Tetragonal Ti3Si5C8 from first principles

Ti3Si5C8 was modelled from Zr3Si5C8 (P-4; itself made from SiC by substitution) by replacing Zr by Ti.

Method
Structure relaxed by r2SCAN in the program VASP. Relaxed separately: LDA (VASP) and the machine-learned potential PET-OMAD-S.

Computing times, on virtual CPUs of a shared server
Method | k-points | One run
r2SCAN (VASP) | 7×7×4 | not given
r2SCAN (GPAW) | 7×7×4 | 3.5 min on 8 CPUs
LDA (VASP) | 7×7×4 | not given
rSCAN (VASP) | 7×7×4 | not given
PET-OMAD-S | n/a | under 1 s on 1 CPU
One run is the wall time to compute the 16-atom cell from scratch, at fixed geometry with those k-points, plus any analysis of its bands, orbitals and charges, which differs between methods.

The formation energy's elemental references include diamond-cubic C.

Structure
The crystal is tetragonal (P-4). Its primitive cell in fractional coordinates:
a, b, c = 4.512, 4.512, 8.938 Å; α, β, γ = 90°, 90°, 90°
C 0.2651 0.7621 0.8823
C 0.2379 0.2651 0.1177
C 0.224 0.7483 0.3728
C 0.2517 0.224 0.6272
C 0.7349 0.2379 0.8823
C 0.7621 0.7349 0.1177
C 0.776 0.2517 0.3728
C 0.7483 0.776 0.6272
Si 0.5 0 0.7545
Si 0.5 0.5 0
Si 0 0.5 0.2455
Si 0 0 0.5
Si 0 0 0
Ti 0.5 0 0.2473
Ti 0.5 0.5 0.5
Ti 0 0.5 0.7527

Properties
Property | r2SCAN | LDA | PET-OMAD-S
Band gap (eV) | 1.32 | 0.95 | n/a
Formation energy (eV/atom) | −0.229 | −0.072 | −0.084
Volume per atom (Å³) | 11.37 | 11.11 | 11.35
Bulk modulus (GPa) | n/a | n/a | 190
Harmonic-mean electron mass (m_e) | 0.675 | 0.665 | n/a
Harmonic-mean hole mass (m_e) | 1.58 | 1.37 | n/a

In r2SCAN the gap is direct; the valence edge is mainly C p and Ti d; the conduction edge is mainly Ti d.

Stability
At 0 K, PET-OMAD-S finds no imaginary vibration in a supercell of 64 atoms.